Relaxed structures: Cu3TaS4

In Cu3TaS4, a fraction x of the S atoms was replaced by Se. Every composition used one cell of 8 atoms with 4 of these sites, and the atoms and the lattice relaxed.

Cu3TaS4 (P-43m), relaxed in PBEsol (Quantum ESPRESSO):
{"group": "P-43m", "cell": {"a": 5.424}, "sites": [["Cu", "3d", 0, 0, 0.5], ["S", "4e", 0.2454, 0.2454, 0.2454], ["Ta", "1a", 0, 0, 0]]}

Cu3TaSe2S2 (Cmm2), relaxed in PBEsol (Quantum ESPRESSO):
{"group": "Cmm2", "cell": {"a": 7.655, "b": 7.912, "c": 5.497}, "sites": [["Cu", "2a", 0, 0, 0.5054], ["Cu", "4c", 0.25, 0.25, 0.9883], ["S", "4e", 0, 0.2363, 0.7551], ["Se", "4d", 0.2377, 0.5, 0.2531], ["Ta", "2a", 0, 0, 0.0017]]}

Cu3TaSe3S (R3m), relaxed in PBEsol (Quantum ESPRESSO):
{"group": "R3m", "cell": {"a": 7.769, "c": 9.76}, "sites": [["Cu", "9b", 0.1695, 0.339, 0.8362], ["S", "3a", 0, 0, 0.2359], ["Se", "9b", 0.0102, 0.5051, 0.2521], ["Ta", "3a", 0, 0, 0.9991]]}
